Relaxed structures: Si3N4

The amount of O in Si3N4 was varied, by putting it in place of one N atom (site 2 of 2) in cells of 42, 28 and 14 atoms. In each cell the atoms and the lattice relaxed.

Si3N4 (P63/m), relaxed in PBEsol (GPAW):
{"group": "P6_3/m", "cell": {"a": 7.648, "c": 2.919}, "sites": [["N", "2d", "1/3", "2/3", 0.75], ["N", "6h", 0.0293, 0.33, 0.25], ["Si", "6h", 0.1737, 0.4064, 0.75]]}

O substituting for N (site 2 of 2) in Si3N4 (P63/m), 4.17% O, spin-polarized, relaxed in PBEsol (GPAW):
{"group": "P-6", "cell": {"a": 7.66, "c": 8.781}, "sites": [["N", "1c", "1/3", "2/3", 0], ["N", "2g", 0, 0, 0.1695], ["N", "2h", "1/3", "2/3", 0.3342], ["N", "3j", 0.336, 0.0326, 0], ["N", "3k", 0.3645, 0.3623, 0.5], ["N", "6l", 0.335, 0.032, 0.3331], ["N", "6l", 0.3671, 0.3638, 0.1669], ["O", "1b", 0, 0, 0.5], ["Si", "3j", 0.0733, 0.5656, 0], ["Si", "3k", 0.2708, 0.1049, 0.5], ["Si", "6l", 0.0741, 0.5658, 0.3333], ["Si", "6l", 0.2605, 0.1024, 0.1655]]}

O substituting for N (site 2 of 2) in Si3N4 (P63/m), 6.25% O, relaxed in PBEsol (GPAW):
{"group": "P-6", "cell": {"a": 7.602, "c": 5.949}, "sites": [["N", "1b", 0, 0, 0.5], ["N", "2h", "1/3", "2/3", 0.2487], ["N", "3j", 0.3655, 0.0021, 0], ["N", "3k", 0.3707, 0.0043, 0.5], ["N", "6l", 0.3335, 0.301, 0.2498], ["O", "1a", 0, 0, 0], ["Si", "3j", 0.2724, 0.1674, 0], ["Si", "3k", 0.2623, 0.1588, 0.5], ["Si", "6l", 0.0725, 0.5069, 0.2501]]}

O substituting for N (site 2 of 2) in Si3N4 (P63/m), 12.5% O, relaxed in PBEsol (GPAW):
{"group": "P-6", "cell": {"a": 7.768, "c": 2.904}, "sites": [["N", "1c", "1/3", "2/3", 0], ["N", "3j", 0.3331, 0.0314, 0], ["N", "3k", 0.3681, 0.3657, 0.5], ["O", "1b", 0, 0, 0.5], ["Si", "3j", 0.0766, 0.5628, 0], ["Si", "3k", 0.2699, 0.1099, 0.5]]}
